Relaxed structures: Fe4Pt5Ni

The amount of Zn in Fe4Pt5Ni was varied, by putting it in place of one Fe atom (site 2 of 2) in cells of 20 and 10 atoms. In each cell the atoms and the lattice relaxed.

Zn substituting for Fe (site 2 of 2) in Fe4Pt5Ni (P4/mmm), 12.5% Zn, spin-polarized, relaxed in PBEsol (our DFT code):
20
Lattice="-2.7027 2.7027 0 -2.7027 -2.7027 0 2.7027 0 18.3113" pbc="T T T"
Ni -2.703 0 0
Ni 0 0 0.004
Pt -1.351 -1.351 1.807
Pt -1.351 1.351 1.807
Fe -2.703 0 3.598
Fe 0 0 3.633
Pt -1.351 -1.351 5.456
Pt -1.351 1.351 5.456
Fe -2.703 0 7.309
Zn 0 0 7.309
Pt -1.351 -1.351 9.161
Pt -1.351 1.351 9.161
Fe -2.703 0 11.02
Fe 0 0 10.985
Pt -1.351 -1.351 12.844
Pt -1.351 1.351 12.844
Fe -2.703 0 14.696
Fe 0 0 14.692
Pt -1.351 -1.351 16.509
Pt -1.351 1.351 16.509

Zn substituting for Fe (site 2 of 2) in Fe4Pt5Ni (P4/mmm), 12.5% Zn, spin-polarized, relaxed in r2SCAN (VASP):
20
Lattice="-2.7436 2.7436 0 -2.7436 -2.7436 0 2.7436 0 18.3427" pbc="T T T"
Ni -2.744 0 0.003
Ni 0 0 0.007
Pt -1.372 -1.372 1.796
Pt -1.372 1.372 1.796
Fe -2.744 0 3.61
Fe 0 0 3.649
Pt -1.372 -1.372 5.487
Pt -1.372 1.372 5.487
Fe -2.744 0 7.322
Zn 0 0 7.32
Pt -1.372 -1.372 9.153
Pt -1.372 1.372 9.153
Fe -2.744 0 11.033
Fe 0 0 10.992
Pt -1.372 -1.372 12.862
Pt -1.372 1.372 12.862
Fe -2.744 0 14.719
Fe 0 0 14.718
Pt -1.372 -1.372 16.559
Pt -1.372 1.372 16.559

Zn substituting for Fe (site 2 of 2) in Fe4Pt5Ni (P4/mmm), 25% Zn, spin-polarized, relaxed in PBEsol (our DFT code):
10
Lattice="2.7173 0 0 0 2.7173 0 0 0 18.1696" pbc="T T T"
Ni 0 0 0.004
Pt 1.359 1.359 1.798
Fe 0 0 3.593
Pt 1.359 1.359 5.396
Zn 0 0 7.252
Pt 1.359 1.359 9.107
Fe 0 0 10.911
Pt 1.359 1.359 12.74
Fe 0 0 14.578
Pt 1.359 1.359 16.383

Zn substituting for Fe (site 2 of 2) in Fe4Pt5Ni (P4/mmm), 25% Zn, spin-polarized, relaxed in r2SCAN (VASP):
10
Lattice="2.7552 0 0 0 2.7552 0 0 0 18.208" pbc="T T T"
Ni 0 0 0.008
Pt 1.378 1.378 1.79
Fe 0 0 3.606
Pt 1.378 1.378 5.425
Zn 0 0 7.266
Pt 1.378 1.378 9.104
Fe 0 0 10.925
Pt 1.378 1.378 12.764
Fe 0 0 14.612
Pt 1.378 1.378 16.436

Zn substituting for Fe (site 2 of 2) in Fe4Pt5Ni (P4/mmm), 25% Zn, spin-polarized, relaxed in HSE06 (our DFT code):
10
Lattice="2.7779 0 0 0 2.7779 0 0 0 18.2993" pbc="T T T"
Ni 0 0 0.009
Pt 1.389 1.389 1.784
Fe 0 0 3.638
Pt 1.389 1.389 5.49
Zn 0 0 7.305
Pt 1.389 1.389 9.121
Fe 0 0 10.965
Pt 1.389 1.389 12.825
Fe 0 0 14.682
Pt 1.389 1.389 16.528
